Crystal record: Rh2Ni4In7Sn (Pm)

This crystal was derived from RhPt2Sn4 (R-3m) by replacing 87.5% of the Sn by In in an ordered pattern, then replacing Pt by Ni.

Our DFT code relaxed the cell in r2SCAN, with our DFT code's soft PAW datasets, plane waves to 500 eV, Gaussian smearing of 0.1 eV. A copy was also relaxed with the hybrid HSE06 (our DFT code) and the machine-learned potential PET-OMat-S.

Computing times, on virtual CPUs of a shared AMD EPYC server
Method | k-points | One run
r2SCAN (our DFT code) | 8×5×4 | 2.4 min on 2 CPUs
r2SCAN (VASP) | 8×5×4 | not given
r2SCAN (our DFT code, second run) | 8×5×4 | 2 min on 2 CPUs
HSE06 (our DFT code) | 8×5×4 | 2.3 min on 12 CPUs
PET-OMat-S | n/a | under 1 s on 1 CPU
One run is the wall time to compute the 14-atom cell from scratch, at fixed geometry with those k-points, plus any analysis of its bands, orbitals and charges, which differs between methods.

The properties listed below are for a state with no moment on Ni. HSE06 tends to make a metal's bands too wide and its moments too large, so a GGA is often nearer to measurement. The density of states is a broadened average over interpolated bands, and can be 20% or more from the value at the Fermi level itself.

data_Rh2Ni4In7Sn
_symmetry_space_group_name_H-M 'Pm'
_symmetry_Int_Tables_number 6
_cell_length_a 7.398
_cell_length_b 4.261
_cell_length_c 8.758
_cell_angle_alpha 90
_cell_angle_beta 106.32
_cell_angle_gamma 90
loop_
_atom_site_label
_atom_site_fract_x
_atom_site_fract_y
_atom_site_fract_z
Rh1 0.9941 0 0.9955
Rh2 0.5062 0.5 0.0024
In1 0.7953 0 0.3837
Sn1 0.2968 0.5 0.393
In2 0.2018 0 0.6124
In3 0.7059 0.5 0.6135
In4 0.1229 0.5 0.858
In5 0.6147 0 0.8525
In6 0.8858 0.5 0.1473
In7 0.377 0 0.1403
Ni1 0.901 0 0.7025
Ni2 0.4012 0.5 0.7054
Ni3 0.105 0 0.2962
Ni4 0.5921 0.5 0.2973

At 0 K, PET-OMat-S finds no imaginary vibration in a supercell of 28 atoms.

Formation energy (eV/atom): r2SCAN gives −0.120, HSE06 gives −0.159, PET-OMat-S gives −0.098
Volume per atom (Å³): r2SCAN gives 18.92, HSE06 gives 18.87, PET-OMat-S gives 19.59
Bulk modulus (GPa): PET-OMat-S gives 88
Density of states within 0.4 eV of E_F (states/eV per atom): r2SCAN gives 0.62, HSE06 gives 0.41

It has no band gap in r2SCAN. It has none in HSE06 either.